Tetragonal Sc2Al3 from first principles

Sc2Al3 was derived from Zr2Al3 (P4/m) by replacing Zr by Sc.

We optimised the atoms and lattice with plane-wave r2SCAN in our DFT code, keeping the symmetry. For comparison we relaxed it with the hybrid HSE06 (our DFT code) and PBEsol (our DFT code).

Computing times, on virtual CPUs of a shared AMD EPYC server
Method | k-points | One run
r2SCAN (our DFT code) | 5×5×8 | 40 s on 1 CPU
PBEsol (our DFT code) | 5×5×8 | 14 s on 1 CPU
r2SCAN-L (VASP) | 5×5×8 | not given
rSCAN (GPAW) | 5×5×8 | not given
HSE06 (our DFT code) | 5×5×8 | 37 s on 4 CPUs
HISS+SOC (our DFT code) | 5×5×8 | 1.8 min on 12 CPUs
One run is the wall time to compute the 10-atom cell from scratch, at fixed geometry with those k-points, plus any analysis of its bands, orbitals and charges, which differs between methods.

The resistivity is only the part that phonons cause in a perfect, ordered crystal, by the Boltzmann equation with harmonic phonons and no thermal expansion. In tests, half of 74 compounds measured 1.1 to 2 times r2SCAN's value, or 1.2 to 2.1 times PBEsol's, in part from their defects. A quarter measured more, carbides often several times as much, and a few about a third less than was computed. The mean over directions is the inverse of the mean conductivity, and is near a polycrystal's value. HSE06 tends to make a metal's bands too wide and its moments too large, so a GGA is often nearer to measurement.

data_Sc2Al3
_symmetry_space_group_name_H-M 'P4/m'
_symmetry_Int_Tables_number 83
_cell_length_a 6.688
_cell_length_b 6.688
_cell_length_c 4.167
_cell_angle_alpha 90
_cell_angle_beta 90
_cell_angle_gamma 90
loop_
_atom_site_label
_atom_site_fract_x
_atom_site_fract_y
_atom_site_fract_z
Al1 0 0 0
Al2 0.5 0.5 0.5
Al3 0.3027 0.0962 0.5
Sc1 0.1975 0.3772 0

Property | r2SCAN | HSE06 | PBEsol
Formation energy (eV/atom) | −0.462 | −0.468 | −0.442
Volume per atom (Å³) | 18.64 | 18.77 | 18.30
Resistivity from phonons at 300 K (mean over directions), in μΩ cm | 36.0 | n/a | 42.7
Bulk modulus (GPa) | n/a | 82 | 82

It has no band gap in r2SCAN, and the states at the Fermi level are mainly Sc d and Al p. It has none in HSE06 or HISS+SOC either.

At 0 K, r2SCAN finds no imaginary vibration in a supercell of 120 atoms.